Magnetic moments of SrCr3Mn4O12 (Im-3)

The starting structure is that of CaCu3Mn4O12 (Im-3), with Cu replaced by Cr, and Ca replaced by Sr.

Method
VASP relaxed the atoms and the lattice in PBE+U, with PBE PAW potentials (O, Cr_pv, Mn_pv, Sr_sv), a 520 eV cutoff, Gaussian smearing of 0.05 eV, U = 3.7 eV on Cr d, U = 3.9 eV on Mn d and 4×4×4 k-points along the computed cell's own vectors. r2SCAN was run once at that geometry, with no U, from the same starting spins. Its potential for Cr has the 3p shell in the core. The spins are collinear and spin–orbit coupling is left out, so no moment has an orbital part. An atom's moment is the part within a sphere round it, so the atoms' moments needn't add up to the cell's. In a test, such moments on V to Ni lay typically 0.2 to 0.4 μB from measured ordered moments. In a test, a search of spin orders like the one below ended with antiparallel spins for three in four known antiferromagnets, and with parallel ones for seven in eight ferromagnets.

Computing times, on virtual CPUs of a shared Intel Xeon server
Method | k-points | Work | Runs | Total CPU time
PBE+U (VASP) | 4×4×4 | 1 cell of 20 atoms, relaxed | 6 | 2.8 h
r2SCAN (VASP) | 4×4×4 | 1 cell of 20 atoms, fixed geometry | 1 | 16 min
A total includes any relaxation, mostly from another method's geometry, and further runs for band edges, spin states, other properties or references, whose cells and meshes can differ.

A machine-learned potential finds that the relaxed structure, once disturbed, distorts and gains about 34 meV per atom or more. In a metal, r2SCAN tends to overstate moments. The PBE+U formation energy is against the pure elements, each relaxed by the same method but with no U on Cr or Mn. It includes the fitted corrections of Wang et al. (2021) that the Materials Project uses: −0.687 eV for each O, −1.999 eV for each Cr and −1.668 eV for each Mn. In a test on known compounds, such values lay typically 0.05 eV per atom from measured enthalpies, and over 0.18 in one case of ten. It doesn't show whether the crystal is stable against other compounds.

Structure
The crystal is cubic, Im-3 (No. 204), with a = 7.532 Å. These and the sites are of the conventional cell, and the computed one has 20 atoms.

Element | Site | Position | Spin moment in PBE+U (μB) | Spin moment in r2SCAN (μB)
O | 24g | 0, 0.1850, 0.3125 | −0.10 | −0.04
Cr | 6b | 0, 0, 1/2 | 3.08 | 3.16
Mn | 8c | 1/4, 1/4, 1/4 | 3.85 | 3.58
Sr | 2a | 0, 0, 0 | 0.00 | 0.00

Results
Net spin moment of the 20-atom cell: PBE+U gives 24.00 μB, r2SCAN gives 24.00 μB
Formation energy: PBE+U gives −2.110 eV/atom
Volume: PBE+U gives 10.68 Å³ per atom

In PBE+U the state given has parallel spins, and no gap or one of under 0.1 eV. Its spins started with sizes of 4 μB on Cr and 5 μB on Mn. The crystal was first relaxed from a start with parallel spins, and two other patterns of signs were then tried at that geometry. The first state is the one given. The nearest other had antiparallel spins that don't cancel, with a net moment of 6.00 μB for this cell, and lay 60 meV per atom of Cr or Mn above it. An order that wasn't tried may lie lower. The relaxation kept the symmetry of the atoms and their starting spins. Any distortions of under 0.02 Å were then averaged out.